Relaxed structures: Ru2NiAl3

Films of Ru2NiAl3 with (010) faces were cut to different thicknesses. Each has the bulk's composition, and bare surfaces. Indices refer to the conventional cell of the ordered crystal (Cmmm). On the cubic axes of the simpler crystal in which Ni and Ru aren't told apart, (010) is of the type {110}. The in-plane lattice was held at the bulk's, and all atoms relaxed.

The (010) surface of Ru2NiAl3 (Cmmm), 6.2 Å film, relaxed in PBEsol (VASP):
6
Lattice="3.0186 0 0 0 4.1008 0 0 0 17.1456" pbc="T T F"
Al 0 0 6.488
Ru 1.509 2.05 6.607
Ni 1.509 0 8.573
Al 0 2.05 8.573
Ru 1.509 2.05 10.539
Al 0 0 10.658

The (010) surface of Ru2NiAl3 (Cmmm), 12.3 Å film, relaxed in PBEsol (VASP):
12
Lattice="3.0186 0 0 0 4.1008 0 0 0 23.3143" pbc="T T F"
Al 0 0 6.49
Ru 1.509 2.05 6.608
Ni 1.509 0 8.583
Al 0 2.05 8.56
Al 0 0 10.647
Ru 1.509 2.05 10.558
Al 0 2.05 12.667
Ru 1.509 0 12.756
Ni 1.509 2.05 14.731
Al 0 0 14.755
Ru 1.509 0 16.707
Al 0 2.05 16.824

The (010) surface of Ru2NiAl3 (Cmmm), 18.5 Å film, relaxed in PBEsol (VASP):
18
Lattice="3.0186 0 0 0 4.1008 0 0 0 29.483" pbc="T T F"
Al 0 0 6.49
Ru 1.509 2.05 6.607
Ni 1.509 0 8.583
Al 0 2.05 8.559
Al 0 0 10.645
Ru 1.509 2.05 10.56
Al 0 2.05 12.67
Ru 1.509 0 12.756
Al 0 0 14.742
Ni 1.509 2.05 14.742
Ru 1.509 0 16.727
Al 0 2.05 16.813
Al 0 0 18.838
Ru 1.509 2.05 18.923
Ni 1.509 0 20.9
Al 0 2.05 20.924
Ru 1.509 2.05 22.876
Al 0 0 22.993
